Relaxed structures: In7GaTe8

One point defect at a time was put into In7GaTe8: In vacancy (site 4 of 5); Te vacancy (site 4 of 4); Ga interstitial. The perfect cell has 32 atoms. Its lattice was held, and the atoms relaxed.

In7GaTe8 (C2), relaxed in PBEsol:
{"group": "C2", "cell": {"a": 10.855, "b": 8.314, "c": 10.855, "beta": 100.1}, "sites": [["Ga", "2a", 0, 0.8745, 0], ["In", "2a", 0, 0.374, 0], ["In", "2b", 0, 0.3772, 0.5], ["In", "2b", 0, 0.8764, 0.5], ["In", "4c", 0.2459, 0.8739, 0.2493], ["In", "4c", 0.2482, 0.3749, 0.2481], ["Te", "4c", 0.0223, 0.6934, 0.2062], ["Te", "4c", 0.0332, 0.1868, 0.7192], ["Te", "4c", 0.2069, 0.0551, 0.0268], ["Te", "4c", 0.2207, 0.5649, 0.5312]]}

A neutral In vacancy (site 4 of 5) in In7GaTe8 (C2), 32-atom cell, relaxed in PBEsol:
{"group": "C2", "cell": {"a": 22.505, "b": 8.314, "c": 10.855, "beta": 108.25}, "sites": [["Ga", "4c", 0.2498, 0.6224, 0.7498], ["In", "2a", 0, 0.6242, 0], ["In", "2b", 0, 0.1337, 0.5], ["In", "2b", 0, 0.6314, 0.5], ["In", "4c", 0.1105, 0.1244, 0.8895], ["In", "4c", 0.1238, 0.1226, 0.3666], ["In", "4c", 0.1255, 0.6267, 0.8722], ["In", "4c", 0.1328, 0.6213, 0.3691], ["In", "4c", 0.237, 0.1246, 0.7619], ["Te", "4c", 0.0155, 0.814, 0.796], ["Te", "4c", 0.0156, 0.3185, 0.2954], ["Te", "4c", 0.109, 0.9394, 0.575], ["Te", "4c", 0.1106, 0.4391, 0.0767], ["Te", "4c", 0.1461, 0.4445, 0.6695], ["Te", "4c", 0.1489, 0.9366, 0.172], ["Te", "4c", 0.2357, 0.3049, 0.4415], ["Te", "4c", 0.2379, 0.8035, 0.9446]]}

A neutral Te vacancy (site 4 of 4) in In7GaTe8 (C2), 32-atom cell, relaxed in PBEsol:
31
Lattice="0 8.3138 0 -10.8554 0 -0.0127 3.5115 -4.1569 10.6905" pbc="T T T"
Ga -5.393 3.114 -0.006
Ga -10.741 7.195 0.068
Te -8.592 0.428 0.33
Te -3.157 4.555 0.299
Te -5.527 1.576 2.182
Te -0.009 5.783 2.327
In -8.617 3.44 2.55
In -3.135 2.993 2.65
In -3.299 7.105 2.579
Te -6.285 5.7 2.94
In -8.672 -0.699 3.036
Te -0.755 1.494 3.052
Te -3.262 4.627 4.99
In -6.374 3.346 5.084
In -1.18 -1.012 5.323
In -6.732 -0.825 5.265
In -0.912 3.117 5.361
Te -4.138 0.507 5.626
Te 1.369 4.734 5.731
Te -6.474 -2.624 7.581
Te -0.96 1.555 7.708
In -4.151 -1.094 7.949
In -4.271 3.03 7.914
In 1.179 -1.062 8.105
In 1.386 3.115 8.067
Te -1.766 -2.55 8.47
Te -7.163 1.549 8.531
Te -4.073 0.435 10.33
Te 1.407 -3.768 10.488
In -2.054 3.122 10.647
In -7.28 -1.233 10.655

A neutral Ga interstitial in In7GaTe8 (C2), 32-atom cell, relaxed in PBEsol:
33
Lattice="0 8.3138 0 -10.8554 0 -0.0127 3.5115 -4.1569 10.6905" pbc="T T T"
Te -8.508 0.483 0.217
Te -3.125 4.431 0.158
In -2.655 6.856 1.778
Te -5.82 1.814 2.304
Te 0.028 5.807 2.282
In -8.908 3.134 2.603
In -8.593 -0.802 2.718
In -3.285 3.09 2.674
Te -0.998 1.475 3.104
Ga -4.601 -0.463 3.221
Te -6.396 5.768 3.219
Te -3.292 4.799 4.943
Te -8.826 0.737 5.078
In -1.127 -1.043 5.284
In -1.041 3.143 5.411
In -6.475 3.139 5.474
In -6.65 -0.984 5.682
Te 1.364 4.666 5.671
Te -4.08 0.475 5.752
In 0.991 -1.088 7.789
Te -1.124 1.602 7.803
In -4.217 3.146 7.846
Te -6.504 -2.638 7.948
In 1.331 3.03 8.013
In -4.134 -1.061 8.156
Te -1.829 -2.681 8.53
Te -7.189 1.482 8.476
Te 1.491 -3.663 10.356
Te -4.146 0.621 10.458
Ga -7.135 3.082 10.608
In -2.002 3.087 10.628
In -7.281 -1.024 10.658
Ga -2.006 -1.005 10.651
